Trigonal Hg5S4Te from first principles

The starting structure is a calculated one from the Alexandria database (agm006123904).

How was it computed?
Structure relaxed by r2SCAN in our DFT code. Relaxed separately: PBEsol (our DFT code) and the machine-learned potential MACE-MPA-0.

Computing times, on virtual CPUs of a shared AMD EPYC server
Method | k-points | One run
r2SCAN (our DFT code) | 6×6×1 | 54 s on 2 CPUs
PBEsol (our DFT code) | 6×6×1 | 64 s on 1 CPU
TM (VASP) | 6×6×1 | not given
CAM-B3LYP (VASP) | 4×4×1 | not given
MACE-MPA-0 | n/a | under 1 s on 1 CPU
One run is the wall time to compute the 20-atom cell from scratch, at fixed geometry with those k-points, plus any analysis of its bands, orbitals and charges, which differs between methods.

The formation energy's elemental references include the S8 molecule.

Where are the atoms?
The crystal is trigonal (P3m1). Its primitive cell in POSCAR format:
Hg5S4Te
1.0
4.2777 0 0
-2.1389 3.7046 0
0 0 35.1031
S Te Hg
8 2 10
Direct
0 0 0.0733
0 0 0.2653
0 0 0.4569
0.3333 0.6667 0.1693
0.3333 0.6667 0.3611
0.3333 0.6667 0.5527
0.3333 0.6667 0.7649
0.3333 0.6667 0.9772
0 0 0.6564
0 0 0.8689
0 0 0.0001
0 0 0.1917
0 0 0.383
0 0 0.5748
0 0 0.7885
0.3333 0.6667 0.096
0.3333 0.6667 0.2874
0.3333 0.6667 0.4786
0.3333 0.6667 0.6928
0.3333 0.6667 0.9052

What does the calculation predict?
Property | r2SCAN | PBEsol | MACE-MPA-0
Formation energy (eV/atom) | −0.193 | −0.161 | −0.122
Volume per atom (Å³) | 27.81 | 27.05 | 29.07
Bulk modulus (GPa) | n/a | n/a | 43
Highest TO phonon at Γ (cm⁻¹) | 277 | 280 | 253

It has no band gap in r2SCAN. CAM-B3LYP typically makes a semiconductor's gap 2.5 eV too wide. The hybrid CAM-B3LYP in the program VASP disagrees on the band gap, giving 1.63 eV. The force field Stillinger-Weber disagrees on the bulk modulus, giving 62 GPa. mBJ in the program VASP has no result, as it failed a test of convergence.

What is known of its stability?
At 0 K, r2SCAN finds no imaginary vibration at the zone centre, though PBEsol finds a vibration that is very soft or unstable.